HfZrTi2As2 (Cmcm)

HfZrTi2As2 was derived from ZrTiAs (I4/mmm) by replacing 50% of the Zr by Hf in an ordered pattern.

Method
The geometry is from r2SCAN (our DFT code, 500 eV cutoff) under symmetry constraints. Values from the hybrid HSE06 (our DFT code) and PBEsol (our DFT code) follow a separate relaxation.

Computing times, on virtual CPUs of a shared AMD EPYC server
Method | k-points | One run
r2SCAN (our DFT code) | 7×7×7 | 2.6 min on 1 CPU
r2SCAN (VASP) | 7×7×7 | not given
PBEsol (our DFT code) | 7×7×7 | 2.1 min on 1 CPU
SCAN+rVV10 (VASP) | 7×7×7 | not given
r2SCAN+SOC (our DFT code) | 7×7×7 | 3.1 min on 4 CPUs
HSEsol (our DFT code) | 7×7×7 | 56 s on 16 CPUs
HSE06 (our DFT code) | 7×7×7 | 57 s on 16 CPUs
One run is the wall time to compute the 12-atom cell from scratch, at fixed geometry with those k-points, plus any analysis of its bands, orbitals and charges, which differs between methods.

HSE06 tends to make a metal's bands too wide and its moments too large, so a GGA is often nearer to measurement. The density of states is a broadened average over interpolated bands, and can be 20% or more from the value at the Fermi level itself.

Structure
The crystal is orthorhombic (Cmcm). Its primitive cell in extended XYZ format, in Å:
12
Lattice="3.7634 3.7634 0 3.7634 -3.7634 0 1.8817 1.8817 -7.3982" pbc="T T T"
Ti 3.763 1.882 0
Ti 3.763 -1.882 0
Ti 5.645 0 0
Ti 1.882 0 0
As 1.882 1.882 -1.928
As 5.645 1.882 -1.916
As 3.763 0 -5.47
As 3.763 3.763 -5.482
Hf 1.882 1.882 -4.753
Hf 3.763 0 -2.646
Zr 5.645 1.882 -4.737
Zr 3.763 3.763 -2.661

Properties
Formation energy (eV/atom): r2SCAN gives −1.055, HSE06 gives −1.083, PBEsol gives −1.018
Volume per atom (Å³): r2SCAN gives 17.46, HSE06 gives 17.33, PBEsol gives 17.01
Bulk modulus (GPa): r2SCAN gives 148, PBEsol gives 152
Density of states within 0.4 eV of E_F (states/eV per atom): r2SCAN gives 0.53, HSE06 gives 0.42, PBEsol gives 0.57
Shear modulus (GPa): r2SCAN gives 77, PBEsol gives 76

It has no band gap in r2SCAN, and the states at the Fermi level are mainly Ti d. It has none in HSEsol or HSE06 either.

Stability
At 0 K, PBEsol finds no imaginary vibration at the zone centre, though the machine-learned potential PET-OMAD-S finds it unstable, with imaginary vibration at the zone centre (down to 27i cm⁻¹).